Relaxed structures: K2MgH3F

Films of K2MgH3F were cut with (001), (010) or (100) faces. Each has the bulk's composition, and bare surfaces. Indices refer to the conventional cell of the ordered crystal (Immm). On the tetragonal axes of the simpler crystal in which H and F aren't told apart, (001) is of the type {001}, (010) is of the type {100} and (100) is of the type {100}. The in-plane lattice was held at the bulk's, and all atoms relaxed.

K2MgH3F (Immm), relaxed in HSE06:
{"group": "Immm", "cell": {"a": 4.01, "b": 4.061, "c": 13.509}, "sites": [["F", "2d", 0, 0.5, 0], ["H", "2b", 0, 0.5, 0.5], ["H", "4i", 0, 0, 0.1483], ["K", "4i", 0, 0, 0.3567], ["Mg", "2a", 0, 0, 0]]}

K2MgH3F (Immm), relaxed in PBEsol:
{"group": "Immm", "cell": {"a": 3.975, "b": 4.054, "c": 13.344}, "sites": [["F", "2d", 0, 0.5, 0], ["H", "2b", 0, 0.5, 0.5], ["H", "4i", 0, 0, 0.1497], ["K", "4i", 0, 0, 0.3568], ["Mg", "2a", 0, 0, 0]]}

K2MgH3F (Immm), relaxed in r2SCAN+D4:
{"group": "Immm", "cell": {"a": 3.965, "b": 4.049, "c": 13.377}, "sites": [["F", "2d", 0, 0.5, 0], ["H", "2b", 0, 0.5, 0.5], ["H", "4i", 0, 0, 0.1491], ["K", "4i", 0, 0, 0.3565], ["Mg", "2a", 0, 0, 0]]}

The (001) surface of K2MgH3F (Immm), 13.3 Å film, relaxed in HSE06:
14
Lattice="4.0615 0 0 0 4.0104 0 0 0 23.6672" pbc="T T F"
K 0 0 6.522
H 2.031 2.005 6.455
H 2.031 0 8.457
F 0 2.005 8.455
Mg 2.031 2.005 8.453
K 0 0 10.394
H 2.031 2.005 10.459
H 0 0 13.208
K 2.031 2.005 13.273
Mg 0 0 15.214
F 2.031 0 15.212
H 0 2.005 15.211
K 2.031 2.005 17.146
H 0 0 17.212

The (001) surface of K2MgH3F (Immm), 13.3 Å film, relaxed in PBEsol:
14
Lattice="4.0544 0 0 0 3.975 0 0 0 23.6672" pbc="T T F"
H 2.027 1.988 6.503
K 0 0 6.586
H 2.027 0 8.498
F 0 1.988 8.496
Mg 2.027 1.988 8.494
K 0 0 10.41
H 2.027 1.988 10.494
H 0 0 13.173
K 2.027 1.988 13.257
Mg 0 0 15.173
F 2.027 0 15.172
H 0 1.988 15.169
K 2.027 1.988 17.081
H 0 0 17.164

The (001) surface of K2MgH3F (Immm), 13.3 Å film, relaxed in r2SCAN:
14
Lattice="4.0585 0 0 0 3.9823 0 0 0 23.6672" pbc="T T F"
H 2.029 1.991 6.48
K 0 0 6.551
H 2.029 0 8.474
F 0 1.991 8.472
Mg 2.029 1.991 8.47
K 0 0 10.397
H 2.029 1.991 10.47
H 0 0 13.198
K 2.029 1.991 13.27
Mg 0 0 15.197
F 2.029 0 15.195
H 0 1.991 15.194
K 2.029 1.991 17.116
H 0 0 17.187

The (001) surface of K2MgH3F (Immm), 13.3 Å film, relaxed in r2SCAN+D4:
14
Lattice="4.0489 0 0 0 3.9648 0 0 0 23.6672" pbc="T T F"
H 2.024 1.982 6.494
K 0 0 6.562
H 2.024 0 8.487
F 0 1.982 8.485
Mg 2.024 1.982 8.484
K 0 0 10.408
H 2.024 1.982 10.481
H 0 0 13.186
K 2.024 1.982 13.259
Mg 0 0 15.183
F 2.024 0 15.182
H 0 1.982 15.18
K 2.024 1.982 17.106
H 0 0 17.173

The (010) surface of K2MgH3F (Immm), 10.1 Å film, relaxed in HSE06:
35
Lattice="13.5075 0 0 0 4.0104 0 0 0 21.1089" pbc="T T F"
H 6.754 0 6.448
F 0 0 6.489
H 4.776 2.005 6.517
H 8.732 2.005 6.517
K 1.949 2.005 6.564
Mg 6.754 2.005 6.58
K 11.558 2.005 6.564
Mg 0 0 8.501
H 2 0 8.487
K 4.835 0 8.469
K 8.673 0 8.469
H 11.507 0 8.487
H 0 2.005 8.519
F 6.754 2.005 8.561
F 0 0 10.554
H 6.754 0 10.554
K 1.955 2.005 10.554
H 4.723 2.005 10.554
Mg 6.754 2.005 10.554
H 8.785 2.005 10.554
K 11.552 2.005 10.554
F 6.754 2.005 12.547
Mg 0 0 12.607
H 2 0 12.622
K 4.835 0 12.64
K 8.673 0 12.64
H 11.507 0 12.622
H 0 2.005 12.59
K 1.949 2.005 14.545
Mg 6.754 2.005 14.528
K 11.558 2.005 14.545
F 0 0 14.62
H 4.776 2.005 14.592
H 8.732 2.005 14.592
H 6.754 0 14.661

The (010) surface of K2MgH3F (Immm), 10.1 Å film, relaxed in PBEsol:
35
Lattice="13.3436 0 0 0 3.975 0 0 0 21.1089" pbc="T T F"
H 6.672 0 6.441
F 0 0 6.489
H 4.691 1.988 6.543
H 8.652 1.988 6.543
K 1.921 1.988 6.583
Mg 6.672 1.988 6.571
K 11.423 1.988 6.583
Mg 0 0 8.506
H 1.993 0 8.496
K 4.78 0 8.478
K 8.563 0 8.478
H 11.351 0 8.496
H 0 1.988 8.524
F 6.672 1.988 8.559
F 0 0 10.554
H 6.672 0 10.554
K 1.928 1.988 10.554
H 4.652 1.988 10.554
Mg 6.672 1.988 10.554
H 8.692 1.988 10.554
K 11.415 1.988 10.554
F 6.672 1.988 12.55
Mg 0 0 12.603
H 1.993 0 12.613
K 4.78 0 12.631
K 8.563 0 12.631
H 11.351 0 12.613
H 0 1.988 12.585
K 1.921 1.988 14.526
Mg 6.672 1.988 14.537
K 11.423 1.988 14.526
F 0 0 14.62
H 4.691 1.988 14.566
H 8.652 1.988 14.566
H 6.672 0 14.667

The (010) surface of K2MgH3F (Immm), 10.1 Å film, relaxed in r2SCAN:
35
Lattice="13.4387 0 0 0 3.9823 0 0 0 21.1089" pbc="T T F"
F 0 0 6.492
H 6.719 0 6.453
H 4.744 1.991 6.518
H 8.695 1.991 6.518
K 1.929 1.991 6.557
Mg 6.719 1.991 6.576
K 11.51 1.991 6.557
Mg 0 0 8.507
H 1.993 0 8.492
K 4.814 0 8.476
K 8.625 0 8.476
H 11.446 0 8.492
H 0 1.991 8.521
F 6.719 1.991 8.559
F 0 0 10.554
H 6.719 0 10.554
K 1.94 1.991 10.554
H 4.7 1.991 10.554
Mg 6.719 1.991 10.554
H 8.739 1.991 10.554
K 11.499 1.991 10.554
Mg 0 0 12.602
H 1.993 0 12.617
K 4.814 0 12.633
K 8.625 0 12.633
H 11.446 0 12.617
H 0 1.991 12.588
F 6.719 1.991 12.55
Mg 6.719 1.991 14.533
F 0 0 14.617
K 1.929 1.991 14.552
H 4.744 1.991 14.591
H 8.695 1.991 14.591
K 11.51 1.991 14.552
H 6.719 0 14.656

The (010) surface of K2MgH3F (Immm), 10.1 Å film, relaxed in r2SCAN+D4:
35
Lattice="13.3767 0 0 0 3.9648 0 0 0 21.1089" pbc="T T F"
F 0 0 6.494
H 6.688 0 6.454
H 4.714 1.982 6.526
H 8.663 1.982 6.526
K 1.925 1.982 6.557
Mg 6.688 1.982 6.579
K 11.452 1.982 6.557
Mg 0 0 8.51
H 1.99 0 8.497
K 4.785 0 8.482
K 8.591 0 8.482
H 11.387 0 8.497
H 0 1.982 8.525
F 6.688 1.982 8.56
F 0 0 10.554
H 6.688 0 10.554
K 1.934 1.982 10.554
H 4.673 1.982 10.554
Mg 6.688 1.982 10.554
H 8.704 1.982 10.554
K 11.442 1.982 10.554
F 6.688 1.982 12.548
Mg 0 0 12.599
H 1.99 0 12.611
K 4.785 0 12.626
K 8.591 0 12.626
H 11.387 0 12.611
H 0 1.982 12.584
Mg 6.688 1.982 14.53
F 0 0 14.614
K 1.925 1.982 14.551
H 4.714 1.982 14.583
H 8.663 1.982 14.583
K 11.452 1.982 14.551
H 6.688 0 14.655

The (100) surface of K2MgH3F (Immm), 9.9 Å film, relaxed in HSE06:
35
Lattice="13.5075 0 0 0 4.0615 0 0 0 20.95" pbc="T T F"
H 0 0 6.375
F 6.754 0 6.543
K 2.025 2.031 6.516
H 4.804 2.031 6.497
H 8.704 2.031 6.497
K 11.482 2.031 6.516
Mg 6.754 2.031 6.612
Mg 0 0 8.409
H 2.002 0 8.417
K 4.839 0 8.443
K 8.669 0 8.443
H 11.505 0 8.417
F 0 2.031 8.437
H 6.754 2.031 8.542
H 0 0 10.475
F 6.754 0 10.475
K 1.937 2.031 10.475
H 4.714 2.031 10.475
Mg 6.754 2.031 10.475
H 8.794 2.031 10.475
K 11.571 2.031 10.475
H 6.754 2.031 12.408
Mg 0 0 12.541
H 2.002 0 12.533
K 4.839 0 12.507
K 8.669 0 12.507
H 11.505 0 12.533
F 0 2.031 12.513
Mg 6.754 2.031 14.338
F 6.754 0 14.407
K 2.025 2.031 14.434
K 11.482 2.031 14.434
H 4.804 2.031 14.453
H 8.704 2.031 14.453
H 0 0 14.575

The (100) surface of K2MgH3F (Immm), 9.9 Å film, relaxed in PBEsol:
35
Lattice="13.3436 0 0 0 4.0544 0 0 0 20.95" pbc="T T F"
H 0 0 6.408
H 4.723 2.027 6.541
H 8.621 2.027 6.541
F 6.672 0 6.556
K 1.998 2.027 6.562
Mg 6.672 2.027 6.626
K 11.346 2.027 6.562
Mg 0 0 8.431
H 1.997 0 8.442
H 11.347 0 8.442
K 4.787 0 8.461
K 8.557 0 8.461
F 0 2.027 8.459
H 6.672 2.027 8.552
H 0 0 10.475
F 6.672 0 10.475
K 1.914 2.027 10.475
H 4.643 2.027 10.475
Mg 6.672 2.027 10.475
H 8.7 2.027 10.475
K 11.429 2.027 10.475
H 6.672 2.027 12.398
Mg 0 0 12.519
H 1.997 0 12.508
K 4.787 0 12.489
K 8.557 0 12.489
H 11.347 0 12.508
F 0 2.027 12.491
Mg 6.672 2.027 14.324
F 6.672 0 14.394
K 1.998 2.027 14.388
H 4.723 2.027 14.409
H 8.621 2.027 14.409
K 11.346 2.027 14.388
H 0 0 14.542

The (100) surface of K2MgH3F (Immm), 9.9 Å film, relaxed in r2SCAN:
35
Lattice="13.4387 0 0 0 4.0585 0 0 0 20.95" pbc="T T F"
H 0 0 6.402
K 2.012 2.029 6.538
H 4.778 2.029 6.503
H 8.661 2.029 6.503
K 11.426 2.029 6.538
F 6.719 0 6.589
Mg 6.719 2.029 6.633
Mg 0 0 8.426
H 1.995 0 8.435
H 11.443 0 8.435
K 4.817 0 8.461
K 8.621 0 8.461
F 0 2.029 8.452
H 6.719 2.029 8.554
H 0 0 10.475
F 6.719 0 10.475
K 1.92 2.029 10.475
H 4.688 2.029 10.475
Mg 6.719 2.029 10.475
H 8.751 2.029 10.475
K 11.519 2.029 10.475
H 6.719 2.029 12.396
Mg 0 0 12.524
H 1.995 0 12.515
K 4.817 0 12.489
K 8.621 0 12.489
H 11.443 0 12.515
F 0 2.029 12.498
Mg 6.719 2.029 14.317
F 6.719 0 14.361
K 2.012 2.029 14.412
H 4.778 2.029 14.447
H 8.661 2.029 14.447
K 11.426 2.029 14.412
H 0 0 14.548

The (100) surface of K2MgH3F (Immm), 9.9 Å film, relaxed in r2SCAN+D4:
35
Lattice="13.3767 0 0 0 4.0489 0 0 0 20.95" pbc="T T F"
H 0 0 6.41
K 2.006 2.024 6.543
H 4.749 2.024 6.514
H 8.628 2.024 6.514
K 11.371 2.024 6.543
F 6.688 0 6.595
Mg 6.688 2.024 6.641
Mg 0 0 8.433
H 1.992 0 8.443
H 11.385 0 8.443
K 4.789 0 8.468
K 8.588 0 8.468
F 0 2.024 8.458
H 6.688 2.024 8.558
H 0 0 10.475
F 6.688 0 10.475
K 1.916 2.024 10.475
H 4.661 2.024 10.475
Mg 6.688 2.024 10.475
H 8.715 2.024 10.475
K 11.461 2.024 10.475
H 6.688 2.024 12.392
Mg 0 0 12.517
H 1.992 0 12.507
K 4.789 0 12.482
K 8.588 0 12.482
H 11.385 0 12.507
F 0 2.024 12.492
Mg 6.688 2.024 14.309
F 6.688 0 14.355
K 2.006 2.024 14.407
H 4.749 2.024 14.436
H 8.628 2.024 14.436
K 11.371 2.024 14.407
H 0 0 14.54
